Relaxed structures: BaPbZr2O6

Biaxial strain was applied to BaPbZr2O6 in the (001) plane. Positive strain is tensile. Indices refer to the conventional cell of the ordered crystal (Amm2). The atoms and the rest of the lattice relaxed, so that the only stress is the imposed one.

BaPbZr2O6 (Amm2), -2.4% biaxial strain in the (001) plane, relaxed in PBEsol (Quantum ESPRESSO):
{"group": "Amm2", "cell": {"a": 4.058, "b": 8.156, "c": 8.598}, "sites": [["Ba", "2a", 0, 0, 0.0003], ["O", "2b", 0.5, 0, 0.2839], ["O", "2b", 0.5, 0, 0.7786], ["O", "4d", 0, 0.2295, 0.276], ["O", "4e", 0.5, 0.2404, 0.0142], ["Pb", "2a", 0, 0, 0.4572], ["Zr", "4e", 0.5, 0.2447, 0.7458]]}

BaPbZr2O6 (Amm2), -1.2% biaxial strain in the (001) plane, relaxed in PBEsol (Quantum ESPRESSO):
{"group": "Amm2", "cell": {"a": 4.108, "b": 8.257, "c": 8.469}, "sites": [["Ba", "2a", 0, 0, 0.0014], ["O", "2b", 0.5, 0, 0.289], ["O", "2b", 0.5, 0, 0.7685], ["O", "4d", 0, 0.228, 0.2741], ["O", "4e", 0.5, 0.233, 0.0137], ["Pb", "2a", 0, 0, 0.4584], ["Zr", "4e", 0.5, 0.2452, 0.7496]]}

BaPbZr2O6 (Amm2), +1.2% biaxial strain in the (001) plane, relaxed in PBEsol (Quantum ESPRESSO):
{"group": "Amm2", "cell": {"a": 4.208, "b": 8.457, "c": 8.296}, "sites": [["Ba", "2a", 0, 0, 0.0034], ["O", "2b", 0.5, 0, 0.2925], ["O", "2b", 0.5, 0, 0.7565], ["O", "4d", 0, 0.228, 0.2727], ["O", "4e", 0.5, 0.2242, 0.0135], ["Pb", "2a", 0, 0, 0.4579], ["Zr", "4e", 0.5, 0.2447, 0.7547]]}

BaPbZr2O6 (Amm2), +2.4% biaxial strain in the (001) plane, relaxed in PBEsol (Quantum ESPRESSO):
{"group": "Amm2", "cell": {"a": 4.258, "b": 8.557, "c": 8.234}, "sites": [["Ba", "2a", 0, 0, 0.0037], ["O", "2b", 0.5, 0, 0.2932], ["O", "2b", 0.5, 0, 0.7538], ["O", "4d", 0, 0.2284, 0.2725], ["O", "4e", 0.5, 0.2216, 0.0136], ["Pb", "2a", 0, 0, 0.4568], ["Zr", "4e", 0.5, 0.2443, 0.7562]]}

BaPbZr2O6 (Amm2), +2.4% biaxial strain in the (001) plane, other dimensions held, relaxed in PBEsol (Quantum ESPRESSO):
{"group": "Amm2", "cell": {"a": 4.258, "b": 8.557, "c": 8.372}, "sites": [["Ba", "2a", 0, 0, 0.0031], ["O", "2b", 0.5, 0, 0.2895], ["O", "2b", 0.5, 0, 0.7615], ["O", "4d", 0, 0.2286, 0.273], ["O", "4e", 0.5, 0.2271, 0.015], ["Pb", "2a", 0, 0, 0.4521], ["Zr", "4e", 0.5, 0.244, 0.7548]]}
